Relaxed structures: Hf3Zr3ZnBi2

In Hf3Zr3ZnBi2, one Bi atom in 12 was replaced by Si, P or Sn. All runs used one cell of 54 atoms, in which the atoms and the lattice relaxed.

Hf3Zr3ZnBi2 (P31m), relaxed in r2SCAN:
{"group": "P31m", "cell": {"a": 7.702, "c": 3.9}, "sites": [["Bi", "2b", "1/3", "2/3", 0.9998], ["Hf", "3c", 0, 0.7646, 0.0002], ["Zn", "1a", 0, 0, 0.5003], ["Zr", "3c", 0, 0.3963, 0.4998]]}

Hf3Zr3ZnBi2 (P31m), relaxed in PBEsol:
{"group": "P31m", "cell": {"a": 7.656, "c": 3.84}, "sites": [["Bi", "2b", "1/3", "2/3", 0.0002], ["Hf", "3c", 0, 0.2369, 0.9998], ["Zn", "1a", 0, 0, 0.4997], ["Zr", "3c", 0, 0.6043, 0.5001]]}

Hf3Zr3ZnBi2 (P31m), relaxed in HSE06:
{"group": "P31m", "cell": {"a": 7.698, "c": 3.893}, "sites": [["Bi", "2b", "1/3", "2/3", 0.0002], ["Hf", "3c", 0, 0.2364, 0.9997], ["Zn", "1a", 0, 0, 0.4996], ["Zr", "3c", 0, 0.6014, 0.5003]]}

Si substituting for Bi in Hf3Zr3ZnBi2 (P31m), 1 in 12, relaxed in r2SCAN:
{"group": "R3", "cell": {"a": 13.3, "c": 23.3}, "sites": [["Bi", "3a", 0, 0, 0.0004], ["Bi", "3a", 0, 0, 0.1665], ["Bi", "3a", 0, 0, 0.3329], ["Bi", "3a", 0, 0, 0.4995], ["Bi", "3a", 0, 0, 0.8339], ["Bi", "9b", 0.0001, 0.3329, 0], ["Bi", "9b", 0.0006, 0.3349, 0.1667], ["Hf", "9b", 0.0755, 0.8311, 0.6667], ["Hf", "9b", 0.0774, 0.8227, 0], ["Hf", "9b", 0.0775, 0.5879, 0.8333], ["Hf", "9b", 0.0778, 0.5871, 0], ["Hf", "9b", 0.0782, 0.8237, 0.8341], ["Hf", "9b", 0.0784, 0.5879, 0.1659], ["Si", "3a", 0, 0, 0.6666], ["Zn", "9b", 0.0008, 0.6701, 0.5839], ["Zn", "9b", 0.0011, 0.6698, 0.7496], ["Zr", "9b", 0.1922, 0.0642, 0.5864], ["Zr", "9b", 0.1922, 0.0642, 0.7468], ["Zr", "9b", 0.2004, 0.4647, 0.7501], ["Zr", "9b", 0.2008, 0.4653, 0.5837], ["Zr", "9b", 0.2013, 0.0697, 0.4163], ["Zr", "9b", 0.2017, 0.07, 0.2498]]}

Si substituting for Bi in Hf3Zr3ZnBi2 (P31m), 1 in 12, relaxed in PBEsol:
{"group": "R3", "cell": {"a": 13.22, "c": 22.953}, "sites": [["Bi", "3a", 0, 0, 0.0005], ["Bi", "3a", 0, 0, 0.1666], ["Bi", "3a", 0, 0, 0.3328], ["Bi", "3a", 0, 0, 0.4994], ["Bi", "3a", 0, 0, 0.8339], ["Bi", "9b", 0.0005, 0.3337, 0.6666], ["Bi", "9b", 0.0006, 0.335, 0.1667], ["Hf", "9b", 0.0758, 0.8322, 0.6667], ["Hf", "9b", 0.0779, 0.5874, 0.8333], ["Hf", "9b", 0.0781, 0.8238, 0], ["Hf", "9b", 0.0783, 0.5867, 0], ["Hf", "9b", 0.0787, 0.8247, 0.8342], ["Hf", "9b", 0.079, 0.5876, 0.1658], ["Si", "3a", 0, 0, 0.6666], ["Zn", "9b", 0.0009, 0.6702, 0.5839], ["Zn", "9b", 0.0013, 0.6699, 0.7495], ["Zr", "9b", 0.1926, 0.0647, 0.7469], ["Zr", "9b", 0.1927, 0.0647, 0.5864], ["Zr", "9b", 0.2007, 0.4645, 0.7501], ["Zr", "9b", 0.2011, 0.4651, 0.5838], ["Zr", "9b", 0.2015, 0.07, 0.4162], ["Zr", "9b", 0.2016, 0.4646, 0.9165]]}

Si substituting for Bi in Hf3Zr3ZnBi2 (P31m), 1 in 12, relaxed in HSE06:
{"group": "R3", "cell": {"a": 13.297, "c": 23.253}, "sites": [["Bi", "3a", 0, 0, 0.0004], ["Bi", "3a", 0, 0, 0.1666], ["Bi", "3a", 0, 0, 0.333], ["Bi", "3a", 0, 0, 0.4995], ["Bi", "3a", 0, 0, 0.8338], ["Bi", "9b", 0.0005, 0.3337, 0.6666], ["Bi", "9b", 0.0006, 0.3348, 0.1667], ["Hf", "9b", 0.0758, 0.8313, 0.6667], ["Hf", "9b", 0.0779, 0.5876, 0.8334], ["Hf", "9b", 0.078, 0.8236, 0], ["Hf", "9b", 0.0783, 0.587, 0], ["Hf", "9b", 0.0785, 0.8243, 0.8341], ["Hf", "9b", 0.0788, 0.5877, 0.1659], ["Si", "3a", 0, 0, 0.6666], ["Zn", "9b", 0.0008, 0.6698, 0.5839], ["Zn", "9b", 0.0012, 0.6696, 0.7496], ["Zr", "9b", 0.1921, 0.0634, 0.747], ["Zr", "9b", 0.1921, 0.0634, 0.5863], ["Zr", "9b", 0.1999, 0.4655, 0.7501], ["Zr", "9b", 0.2002, 0.4661, 0.5836], ["Zr", "9b", 0.2006, 0.0682, 0.4163], ["Zr", "9b", 0.2008, 0.4657, 0.9165]]}

P substituting for Bi in Hf3Zr3ZnBi2 (P31m), 1 in 12, relaxed in r2SCAN:
{"group": "R3", "cell": {"a": 13.278, "c": 23.309}, "sites": [["Bi", "3a", 0, 0, 0.0005], ["Bi", "3a", 0, 0, 0.1665], ["Bi", "3a", 0, 0, 0.3327], ["Bi", "3a", 0, 0, 0.4988], ["Bi", "3a", 0, 0, 0.8346], ["Bi", "9b", 0.0006, 0.3337, 0.6666], ["Bi", "9b", 0.0006, 0.3352, 0.1667], ["Hf", "9b", 0.0754, 0.8316, 0.6668], ["Hf", "9b", 0.0772, 0.8224, 0], ["Hf", "9b", 0.0773, 0.5878, 0.8333], ["Hf", "9b", 0.0773, 0.5866, 0.9999], ["Hf", "9b", 0.0779, 0.8237, 0.8341], ["Hf", "9b", 0.0787, 0.588, 0.1659], ["P", "3a", 0, 0, 0.6667], ["Zn", "9b", 0.0009, 0.6699, 0.7495], ["Zn", "9b", 0.0009, 0.6705, 0.5839], ["Zr", "9b", 0.1902, 0.0631, 0.5868], ["Zr", "9b", 0.1903, 0.0632, 0.7466], ["Zr", "9b", 0.2003, 0.4644, 0.7501], ["Zr", "9b", 0.2005, 0.4649, 0.5839], ["Zr", "9b", 0.2013, 0.4648, 0.9165], ["Zr", "9b", 0.2014, 0.0695, 0.416]]}

P substituting for Bi in Hf3Zr3ZnBi2 (P31m), 1 in 12, relaxed in PBEsol:
{"group": "R3", "cell": {"a": 13.199, "c": 22.952}, "sites": [["Bi", "3a", 0, 0, 0.0006], ["Bi", "3a", 0, 0, 0.1665], ["Bi", "3a", 0, 0, 0.3326], ["Bi", "3a", 0, 0, 0.4986], ["Bi", "3a", 0, 0, 0.8348], ["Bi", "9b", 0.0005, 0.3336, 0.6666], ["Bi", "9b", 0.0007, 0.3353, 0.1667], ["Hf", "9b", 0.0756, 0.833, 0.6668], ["Hf", "9b", 0.0777, 0.5873, 0.8333], ["Hf", "9b", 0.0779, 0.8236, 0], ["Hf", "9b", 0.0779, 0.5862, 0.9999], ["Hf", "9b", 0.0784, 0.8246, 0.8343], ["Hf", "9b", 0.079, 0.8249, 0.499], ["P", "3a", 0, 0, 0.6667], ["Zn", "9b", 0.001, 0.6708, 0.584], ["Zn", "9b", 0.0011, 0.6702, 0.7494], ["Zr", "9b", 0.1897, 0.063, 0.587], ["Zr", "9b", 0.1898, 0.0632, 0.7464], ["Zr", "9b", 0.2005, 0.4641, 0.7502], ["Zr", "9b", 0.2008, 0.4647, 0.584], ["Zr", "9b", 0.2014, 0.4645, 0.9165], ["Zr", "9b", 0.2016, 0.0699, 0.4159]]}

P substituting for Bi in Hf3Zr3ZnBi2 (P31m), 1 in 12, relaxed in HSE06:
{"group": "R3", "cell": {"a": 13.274, "c": 23.262}, "sites": [["Bi", "3a", 0, 0, 0.1654], ["Bi", "3a", 0, 0, 0.5013], ["Bi", "3a", 0, 0, 0.6672], ["Bi", "3a", 0, 0, 0.8332], ["Bi", "3a", 0, 0, 0.9994], ["Bi", "9b", 0.0006, 0.3335, 0.3333], ["Bi", "9b", 0.0007, 0.3352, 0.8333], ["Hf", "9b", 0.0756, 0.8319, 0.3335], ["Hf", "9b", 0.0777, 0.5876, 0.5001], ["Hf", "9b", 0.0777, 0.5865, 0.6666], ["Hf", "9b", 0.0778, 0.8233, 0.6666], ["Hf", "9b", 0.0783, 0.8244, 0.5009], ["Hf", "9b", 0.079, 0.8247, 0.1658], ["P", "3a", 0, 0, 0.3333], ["Zn", "9b", 0.0011, 0.6706, 0.2506], ["Zn", "9b", 0.0012, 0.6699, 0.4162], ["Zr", "9b", 0.1897, 0.0621, 0.2533], ["Zr", "9b", 0.1898, 0.0622, 0.4134], ["Zr", "9b", 0.1996, 0.4653, 0.4168], ["Zr", "9b", 0.1997, 0.4656, 0.2506], ["Zr", "9b", 0.2004, 0.4656, 0.5831], ["Zr", "9b", 0.2007, 0.4659, 0.7493]]}

Sn substituting for Bi in Hf3Zr3ZnBi2 (P31m), 1 in 12, relaxed in r2SCAN:
{"group": "R3", "cell": {"a": 13.34, "c": 23.35}, "sites": [["Bi", "3a", 0, 0, 0.1666], ["Bi", "3a", 0, 0, 0.3333], ["Bi", "3a", 0, 0, 0.5004], ["Bi", "3a", 0, 0, 0.8329], ["Bi", "3a", 0, 0, 0], ["Bi", "9b", 0.0001, 0.3336, 0.1666], ["Bi", "9b", 0.0002, 0.3337, 0.6666], ["Hf", "9b", 0.0775, 0.8256, 0.6667], ["Hf", "9b", 0.0782, 0.8234, 0.0001], ["Hf", "9b", 0.0782, 0.5881, 0.8334], ["Hf", "9b", 0.0784, 0.5881, 0.1665], ["Hf", "9b", 0.0785, 0.8237, 0.8335], ["Hf", "9b", 0.0785, 0.5881, 0.0001], ["Sn", "3a", 0, 0, 0.6666], ["Zn", "9b", 0.0002, 0.6674, 0.5835], ["Zn", "9b", 0.0003, 0.6675, 0.7499], ["Zr", "9b", 0.1997, 0.0683, 0.749], ["Zr", "9b", 0.1997, 0.0684, 0.5842], ["Zr", "9b", 0.2011, 0.0691, 0.9166], ["Zr", "9b", 0.2011, 0.0694, 0.4167], ["Zr", "9b", 0.2012, 0.4653, 0.75], ["Zr", "9b", 0.2013, 0.0695, 0.2499]]}

Sn substituting for Bi in Hf3Zr3ZnBi2 (P31m), 1 in 12, relaxed in PBEsol:
{"group": "R3", "cell": {"a": 13.259, "c": 22.999}, "sites": [["Bi", "3a", 0, 0, 0.1671], ["Bi", "3a", 0, 0, 0.4995], ["Bi", "3a", 0, 0, 0.6667], ["Bi", "3a", 0, 0, 0.8333], ["Bi", "3a", 0, 0, 0.9999], ["Bi", "9b", 0.0001, 0.3332, 0.6666], ["Bi", "9b", 0.0001, 0.3337, 0.8333], ["Hf", "9b", 0.0778, 0.8266, 0.3333], ["Hf", "9b", 0.0787, 0.5876, 0.5], ["Hf", "9b", 0.0788, 0.8244, 0.6667], ["Hf", "9b", 0.0789, 0.5877, 0.8331], ["Hf", "9b", 0.079, 0.8246, 0.5002], ["Hf", "9b", 0.079, 0.5876, 0.6667], ["Sn", "3a", 0, 0, 0.3333], ["Zn", "9b", 0.0003, 0.6675, 0.2502], ["Zn", "9b", 0.0004, 0.6675, 0.4166], ["Zr", "9b", 0.1999, 0.0688, 0.4158], ["Zr", "9b", 0.2, 0.0688, 0.2508], ["Zr", "9b", 0.2012, 0.0694, 0.5833], ["Zr", "9b", 0.2013, 0.0698, 0.0834], ["Zr", "9b", 0.2014, 0.4651, 0.4167], ["Zr", "9b", 0.2016, 0.0699, 0.9166]]}

Sn substituting for Bi in Hf3Zr3ZnBi2 (P31m), 1 in 12, relaxed in HSE06:
{"group": "R3", "cell": {"a": 13.336, "c": 23.304}, "sites": [["Bi", "3a", 0, 0, 0.1671], ["Bi", "3a", 0, 0, 0.4995], ["Bi", "3a", 0, 0, 0.6666], ["Bi", "3a", 0, 0, 0.8333], ["Bi", "3a", 0, 0, 0], ["Bi", "9b", 0.0001, 0.3336, 0.8333], ["Bi", "9b", 0.0001, 0.3331, 0.6666], ["Hf", "9b", 0.0778, 0.8261, 0.3333], ["Hf", "9b", 0.0786, 0.5878, 0.5], ["Hf", "9b", 0.0786, 0.8241, 0.6667], ["Hf", "9b", 0.0787, 0.5878, 0.8332], ["Hf", "9b", 0.0788, 0.8243, 0.5002], ["Hf", "9b", 0.0789, 0.8245, 0.0001], ["Sn", "3a", 0, 0, 0.3333], ["Zn", "9b", 0.0001, 0.6673, 0.2502], ["Zn", "9b", 0.0003, 0.6674, 0.4166], ["Zr", "9b", 0.1991, 0.067, 0.4157], ["Zr", "9b", 0.1992, 0.067, 0.2508], ["Zr", "9b", 0.2003, 0.0676, 0.5832], ["Zr", "9b", 0.2004, 0.0679, 0.0834], ["Zr", "9b", 0.2005, 0.4661, 0.4166], ["Zr", "9b", 0.2006, 0.068, 0.9166]]}
